Relaxed structures: Ga2Al2TeSe3

One point defect at a time was put into Ga2Al2TeSe3: Al vacancy (site 2 of 4); Se vacancy (site 2 of 6). The perfect cell has 48 atoms. Its lattice was held, and the atoms relaxed.

Ga2Al2TeSe3 (P3m1), relaxed in r2SCAN+D3(BJ) (VASP):
{"group": "P3m1", "cell": {"a": 3.833, "c": 32.854}, "sites": [["Al", "1a", 0, 0, 0.7811], ["Al", "1b", "1/3", "2/3", 0.0375], ["Al", "1b", "1/3", "2/3", 0.5386], ["Al", "1c", "2/3", "1/3", 0.2187], ["Ga", "1a", 0, 0, 0.7057], ["Ga", "1b", "1/3", "2/3", 0.463], ["Ga", "1b", "1/3", "2/3", 0.962], ["Ga", "1c", "2/3", "1/3", 0.2942], ["Se", "1a", 0, 0, 0.9274], ["Se", "1b", "1/3", "2/3", 0.1853], ["Se", "1b", "1/3", "2/3", 0.3284], ["Se", "1b", "1/3", "2/3", 0.6711], ["Se", "1c", "2/3", "1/3", 0.4285], ["Se", "1c", "2/3", "1/3", 0.5714], ["Te", "1a", 0, 0, 0.0792], ["Te", "1b", "1/3", "2/3", 0.8228]]}

Ga2Al2TeSe3 (P3m1), relaxed in rev-vdW-DF2 (VASP):
{"group": "P3m1", "cell": {"a": 3.863, "c": 32.773}, "sites": [["Al", "1a", 0, 0, 0.2185], ["Al", "1b", "1/3", "2/3", 0.4612], ["Al", "1b", "1/3", "2/3", 0.9616], ["Al", "1c", "2/3", "1/3", 0.782], ["Ga", "1a", 0, 0, 0.2947], ["Ga", "1b", "1/3", "2/3", 0.0378], ["Ga", "1b", "1/3", "2/3", 0.5375], ["Ga", "1c", "2/3", "1/3", 0.7058], ["Se", "1a", 0, 0, 0.0734], ["Se", "1b", "1/3", "2/3", 0.3302], ["Se", "1b", "1/3", "2/3", 0.6706], ["Se", "1b", "1/3", "2/3", 0.8163], ["Se", "1c", "2/3", "1/3", 0.4274], ["Se", "1c", "2/3", "1/3", 0.5729], ["Te", "1a", 0, 0, 0.9191], ["Te", "1b", "1/3", "2/3", 0.1761]]}

A neutral Al vacancy (site 2 of 4) in Ga2Al2TeSe3 (P3m1), 48-atom cell, relaxed in r2SCAN+D3(BJ) (VASP):
{"group": "P31m", "cell": {"a": 6.639, "c": 32.854}, "sites": [["Al", "1a", 0, 0, 0.0356], ["Al", "2b", "1/3", "2/3", 0.0357], ["Al", "2b", "1/3", "2/3", 0.5555], ["Al", "3c", 0, 0.3333, 0.2223], ["Al", "3c", 0, 0.6675, 0.7743], ["Ga", "1a", 0, 0, 0.45], ["Ga", "1a", 0, 0, 0.9599], ["Ga", "2b", "1/3", "2/3", 0.4773], ["Ga", "2b", "1/3", "2/3", 0.96], ["Ga", "3c", 0, 0.3342, 0.298], ["Ga", "3c", 0, 0.669, 0.6986], ["Se", "1a", 0, 0, 0.189], ["Se", "1a", 0, 0, 0.3324], ["Se", "1a", 0, 0, 0.6638], ["Se", "2b", "1/3", "2/3", 0.189], ["Se", "2b", "1/3", "2/3", 0.3326], ["Se", "2b", "1/3", "2/3", 0.6646], ["Se", "3c", 0, 0.3071, 0.5673], ["Se", "3c", 0, 0.3471, 0.4357], ["Se", "3c", 0, 0.6665, 0.9253], ["Te", "1a", 0, 0, 0.8165], ["Te", "2b", "1/3", "2/3", 0.816], ["Te", "3c", 0, 0.6668, 0.0776]]}

A neutral Al vacancy (site 2 of 4) in Ga2Al2TeSe3 (P3m1), 48-atom cell, relaxed in rev-vdW-DF2 (VASP):
{"group": "P31m", "cell": {"a": 6.691, "c": 32.773}, "sites": [["Al", "1a", 0, 0, 0.0368], ["Al", "2b", "1/3", "2/3", 0.0368], ["Al", "2b", "1/3", "2/3", 0.5567], ["Al", "3c", 0, 0.3334, 0.2212], ["Al", "3c", 0, 0.6672, 0.7748], ["Ga", "1a", 0, 0, 0.448], ["Ga", "1a", 0, 0, 0.9603], ["Ga", "2b", "1/3", "2/3", 0.4774], ["Ga", "2b", "1/3", "2/3", 0.9604], ["Ga", "3c", 0, 0.3346, 0.2977], ["Ga", "3c", 0, 0.6688, 0.6983], ["Se", "1a", 0, 0, 0.187], ["Se", "1a", 0, 0, 0.3329], ["Se", "1a", 0, 0, 0.6626], ["Se", "2b", "1/3", "2/3", 0.1869], ["Se", "2b", "1/3", "2/3", 0.3332], ["Se", "2b", "1/3", "2/3", 0.6634], ["Se", "3c", 0, 0.3041, 0.5686], ["Se", "3c", 0, 0.3495, 0.4341], ["Se", "3c", 0, 0.6666, 0.9247], ["Te", "1a", 0, 0, 0.8176], ["Te", "2b", "1/3", "2/3", 0.8173], ["Te", "3c", 0, 0.6667, 0.0794]]}

A neutral Se vacancy (site 2 of 6) in Ga2Al2TeSe3 (P3m1), 48-atom cell, relaxed in r2SCAN+D3(BJ) (VASP):
{"group": "P31m", "cell": {"a": 6.639, "c": 32.854}, "sites": [["Al", "1a", 0, 0, 0.7837], ["Al", "2b", "1/3", "2/3", 0.7847], ["Al", "3c", 0, 0.3023, 0.0333], ["Al", "3c", 0, 0.3333, 0.5394], ["Al", "3c", 0, 0.6671, 0.2182], ["Ga", "1a", 0, 0, 0.7083], ["Ga", "2b", "1/3", "2/3", 0.709], ["Ga", "3c", 0, 0.2803, 0.9566], ["Ga", "3c", 0, 0.3333, 0.4638], ["Ga", "3c", 0, 0.6669, 0.2938], ["Se", "2b", "1/3", "2/3", 0.9284], ["Se", "3c", 0, 0.3335, 0.3281], ["Se", "3c", 0, 0.3342, 0.1848], ["Se", "3c", 0, 0.3343, 0.6741], ["Se", "3c", 0, 0.6667, 0.4292], ["Se", "3c", 0, 0.6667, 0.5724], ["Te", "1a", 0, 0, 0.0845], ["Te", "2b", "1/3", "2/3", 0.0694], ["Te", "3c", 0, 0.3315, 0.8261]]}

A neutral Se vacancy (site 2 of 6) in Ga2Al2TeSe3 (P3m1), 48-atom cell, relaxed in rev-vdW-DF2 (VASP):
{"group": "P31m", "cell": {"a": 6.691, "c": 32.773}, "sites": [["Al", "1a", 0, 0, 0.7843], ["Al", "2b", "1/3", "2/3", 0.7853], ["Al", "3c", 0, 0.2999, 0.0334], ["Al", "3c", 0, 0.3333, 0.5402], ["Al", "3c", 0, 0.6673, 0.2173], ["Ga", "1a", 0, 0, 0.7082], ["Ga", "2b", "1/3", "2/3", 0.7088], ["Ga", "3c", 0, 0.2775, 0.9558], ["Ga", "3c", 0, 0.3334, 0.4639], ["Ga", "3c", 0, 0.667, 0.2937], ["Se", "2b", "1/3", "2/3", 0.9271], ["Se", "3c", 0, 0.3336, 0.3289], ["Se", "3c", 0, 0.3343, 0.6731], ["Se", "3c", 0, 0.3345, 0.183], ["Se", "3c", 0, 0.6667, 0.4283], ["Se", "3c", 0, 0.6667, 0.5741], ["Te", "1a", 0, 0, 0.0862], ["Te", "2b", "1/3", "2/3", 0.0699], ["Te", "3c", 0, 0.3315, 0.8275]]}
